Relaxed structures: SrCd2O3

In SrCd2O3, every Sr atom was replaced by Ca or Ba. Each began in the structure of SrCd2O3, and the atoms and the lattice relaxed within its symmetry.

SrCd2O3 (P-3m1), relaxed in WC (GPAW):
{"group": "P-3m1", "cell": {"a": 3.456, "c": 8.141}, "sites": [["Cd", "2d", "1/3", "2/3", 0.3413], ["O", "1b", 0, 0, 0.5], ["O", "2d", "1/3", "2/3", 0.8194], ["Sr", "1a", 0, 0, 0]]}

CaCd2O3 (P-3m1), relaxed in WC (GPAW):
{"group": "P-3m1", "cell": {"a": 3.359, "c": 8.029}, "sites": [["Ca", "1a", 0, 0, 0], ["Cd", "2d", "1/3", "2/3", 0.3337], ["O", "1b", 0, 0, 0.5], ["O", "2d", "1/3", "2/3", 0.8351]]}

BaCd2O3 (P-3m1), relaxed in WC (GPAW):
{"group": "P-3m1", "cell": {"a": 3.547, "c": 8.329}, "sites": [["Ba", "1a", 0, 0, 0], ["Cd", "2d", "1/3", "2/3", 0.3498], ["O", "1b", 0, 0, 0.5], ["O", "2d", "1/3", "2/3", 0.8015]]}

BaCd2O3 (P-3m1), held on the lattice of SrCd2O3, relaxed in WC (GPAW):
{"group": "P-3m1", "cell": {"a": 3.456, "c": 8.142}, "sites": [["Ba", "1a", 0, 0, 0], ["Cd", "2d", "1/3", "2/3", 0.3499], ["O", "1b", 0, 0, 0.5], ["O", "2d", "1/3", "2/3", 0.7996]]}
